Relaxed structures: VSnSSe3

Sheets with different numbers of (100) layers were taken from layered VSnSSe3, stacked as in the bulk. Indices refer to the conventional cell of the ordered crystal (Pm). Each sheet stands free in vacuum, and its atoms and in-plane lattice relaxed.

VSnSSe3 (Pm), spin-polarized, relaxed in r2SCAN+D3(BJ) (our DFT code):
{"group": "Pm", "cell": {"a": 5.923, "b": 3.575, "c": 6.486, "beta": 90.16}, "sites": [["S", "1a", 0.7652, 0, 0.3148], ["Se", "1a", 0.2538, 0, 0.6953], ["Se", "1b", 0.25, 0.5, 0.1479], ["Se", "1b", 0.7448, 0.5, 0.839], ["Sn", "1b", 0.0079, 0.5, 0.4936], ["V", "1a", 0.9783, 0, 0.0094]]}

VSnSSe3 (Pm), spin-polarized, relaxed in rVV10 (our DFT code):
{"group": "Pm", "cell": {"a": 5.846, "b": 3.659, "c": 6.68, "beta": 91.01}, "sites": [["S", "1a", 0.7585, 0, 0.6968], ["Se", "1a", 0.2625, 0, 0.2943], ["Se", "1b", 0.2498, 0.5, 0.8626], ["Se", "1b", 0.7414, 0.5, 0.1551], ["Sn", "1b", 0.0224, 0.5, 0.5056], ["V", "1a", 0.9653, 0, 0.9857]]}

VSnSSe3 (Pm), spin-polarized, relaxed in BEEF-vdW (VASP):
{"group": "Pm", "cell": {"a": 6.335, "b": 3.623, "c": 6.628, "beta": 91.07}, "sites": [["S", "1a", 0.7819, 0, 0.6877], ["Se", "1a", 0.2431, 0, 0.294], ["Se", "1b", 0.2301, 0.5, 0.8653], ["Se", "1b", 0.7584, 0.5, 0.1588], ["Sn", "1b", 0.023, 0.5, 0.5066], ["V", "1a", 0.9635, 0, 0.9875]]}

A sheet of VSnSSe3 (Pm), 1 layer, spin-polarized, relaxed in r2SCAN+D3(BJ) (our DFT code):
6
Lattice="3.5411 0 0 0 6.4806 0 0 0 16.0479" pbc="T T F"
Se 1.771 5.425 6.464
S 0 2.05 6.63
V 0 0.044 7.866
Sn 1.771 3.21 8.071
Se 1.771 0.944 9.497
Se 0 4.529 9.546

A sheet of VSnSSe3 (Pm), 1 layer, spin-polarized, relaxed in rVV10 (our DFT code):
6
Lattice="3.6241 0 0 0 6.6354 0 0 0 16.0479" pbc="T T F"
Se 1.812 5.524 6.45
S 0 2.032 6.638
V 0 0.068 7.742
Sn 1.812 3.296 8.197
Se 1.812 0.897 9.463
Se 0 4.772 9.583

A sheet of VSnSSe3 (Pm), 1 layer, spin-polarized, relaxed in BEEF-vdW (VASP):
6
Lattice="3.5724 0 0 0 6.6216 0 0 0 16.0479" pbc="T T F"
Se 1.786 5.538 6.461
S 0 2.024 6.62
V 0 0.054 7.821
Sn 1.786 3.268 8.109
Se 1.786 0.94 9.499
Se 0 4.73 9.564

A sheet of VSnSSe3 (Pm), 2 layers, spin-polarized, relaxed in r2SCAN+D3(BJ) (our DFT code):
12
Lattice="3.5427 0 0 0 6.4734 0 0 0 21.9051" pbc="T T F"
Se 1.771 5.509 6.43
S 0 2.006 6.525
Sn 1.771 3.235 7.842
V 0 0.04 7.994
Se 1.771 1.031 9.477
Se 0 4.454 9.451
Se 1.771 5.495 12.392
S 0 2.132 12.543
V 0 0.139 13.758
Sn 1.771 3.276 14.012
Se 1.771 1.011 15.409
Se 0 4.608 15.456

A sheet of VSnSSe3 (Pm), 2 layers, spin-polarized, relaxed in rVV10 (our DFT code):
12
Lattice="3.6111 0 0 0 6.6238 0 0 0 21.9051" pbc="T T F"
S 0 1.884 6.526
Se 1.806 5.654 6.476
Sn 1.806 3.253 7.766
V 0 6.596 8.121
Se 1.806 1.031 9.531
Se 0 4.587 9.504
Se 1.806 5.663 12.34
S 0 2.137 12.49
V 0 0.2 13.663
Sn 1.806 3.406 14.047
Se 1.806 1.039 15.368
Se 0 4.875 15.458

A sheet of VSnSSe3 (Pm), 2 layers, spin-polarized, relaxed in BEEF-vdW (VASP):
12
Lattice="3.5843 0 0 0 6.6303 0 0 0 21.9051" pbc="T T F"
Se 1.792 5.504 6.185
S 0 1.98 6.342
V 0 0.007 7.543
Sn 1.792 3.221 7.824
Se 1.792 0.896 9.214
Se 0 4.678 9.277
Se 1.792 5.692 12.611
S 0 2.179 12.76
V 0 0.21 13.935
Sn 1.792 3.413 14.274
Se 1.792 1.075 15.629
Se 0 4.881 15.697
